Crystal record: MgHg2ZnSe4 (Ama2)

MgHg2ZnSe4 was derived from Hg3ZnSe4 (I-42m) by replacing 33.3% of the Hg by Mg in an ordered pattern, then rearranging the Zn and Hg atoms into a pattern of space group Ama2.

How was it computed?
PBEsol: plane-wave DFT (VASP), gave the structure
HSE06: hybrid DFT (VASP), at the PBEsol geometry
MACE-MPA-0: machine-learned potential, relaxed for itself

Computing times, on virtual CPUs of a shared Intel Xeon server
Method | k-points | One run
PBEsol (VASP) | 4×4×3 | 3.5 min on 2 CPUs
r2SCAN (VASP) | 4×4×3 | 7.5 min on 4 CPUs
r2SCANh (VASP) | 2×2×2 | 4.2 min on 12 CPUs
HSE06 (VASP) | 2×2×2 | 3.6 min on 12 CPUs
MACE-MPA-0 | n/a | under 1 s on 1 CPU
One run is the wall time to compute the 16-atom cell from scratch, at fixed geometry with those k-points, plus any analysis of its bands, orbitals and charges, which differs between methods.

Spin-orbit coupling is left out of the properties listed below, though the crystal holds Hg.

Where are the atoms?
data_MgHg2ZnSe4
_symmetry_space_group_name_H-M 'Ama2'
_symmetry_Int_Tables_number 40
_cell_length_a 8.399
_cell_length_b 8.417
_cell_length_c 11.996
_cell_angle_alpha 90
_cell_angle_beta 90
_cell_angle_gamma 90
loop_
_atom_site_label
_atom_site_fract_x
_atom_site_fract_y
_atom_site_fract_z
Hg1 0.25 0.2534 0.2489
Se1 0.25 0.005 0.6142
Se2 0.75 0.0091 0.1292
Se3 0.5058 0.2362 0.3792
Mg1 0.25 0.244 0.7511
Zn1 0 0 0.5006
Hg2 0 0 0.9978

What does the calculation predict?
Property | PBEsol | HSE06 | MACE-MPA-0
Band gap (eV) | 0.23 | 1.24 | n/a
Formation energy (eV/atom) | −0.545 | n/a | −0.578
Volume per atom (Å³) | 26.50 | n/a | 28.06
Bulk modulus (GPa) | n/a | n/a | 43

The PBEsol gap is so narrow that the bands may be crossed or inverted.

What is known of its stability?
At 0 K, MACE-MPA-0 finds no imaginary vibration at the zone centre. In PBEsol another ordering, of space group C2, lies 12 meV/atom lower.